BAl3As2P2 (Pm)

BAl3As2P2 was built from GaAl3As2Sb2 (Pm; itself made from InGaAs2 by substitution) by replacing Sb by P, then replacing Ga by B.

r2SCAN: meta-GGA DFT (VASP), gave the structure
HSE06@PBE: hybrid DFT (GPAW), at the r2SCAN geometry
PBEsol: plane-wave DFT (VASP), relaxed for itself

Computing times, on virtual CPUs of a shared Intel Xeon server
Method | k-points | One run
r2SCAN (VASP) | 4×6×3 | not given
PBEsol (VASP) | 4×6×3 | not given
LAK (VASP) | 4×6×3 | not given
HSE06@PBE (GPAW) | 3×4×2 | 58 s on 2 CPUs
One run is the wall time to compute the 8-atom cell from scratch, at fixed geometry with those k-points, plus any analysis of its bands, orbitals and charges, which differs between methods.

The formation energy's elemental references include orthorhombic P.

The crystal is monoclinic (Pm). Its primitive cell in extended XYZ format, in Å:
8
Lattice="0 0.0044 5.386 3.744 0 0 0 7.6057 0.0093" pbc="T T T"
Al 0 7.426 2.767
Al 1.872 1.954 0.032
Al 0 3.995 2.661
B 1.872 5.641 0.025
As 1.872 7.379 1.246
As 0 1.934 3.916
P 0 5.67 4.328
P 1.872 4.043 1.229

Method | Band gap (eV) | Formation energy (eV/atom) | Volume per atom (Å³) | Bulk modulus (GPa)
r2SCAN | 0.96 | −0.432 | 19.17 | n/a
HSE06@PBE | 1.39 | n/a | n/a | n/a
PBEsol | 0.44 | −0.288 | 19.08 | 89

In r2SCAN the gap is nearly direct; the valence edge is mainly As p.

At 0 K, PBEsol finds no imaginary vibration at the zone centre.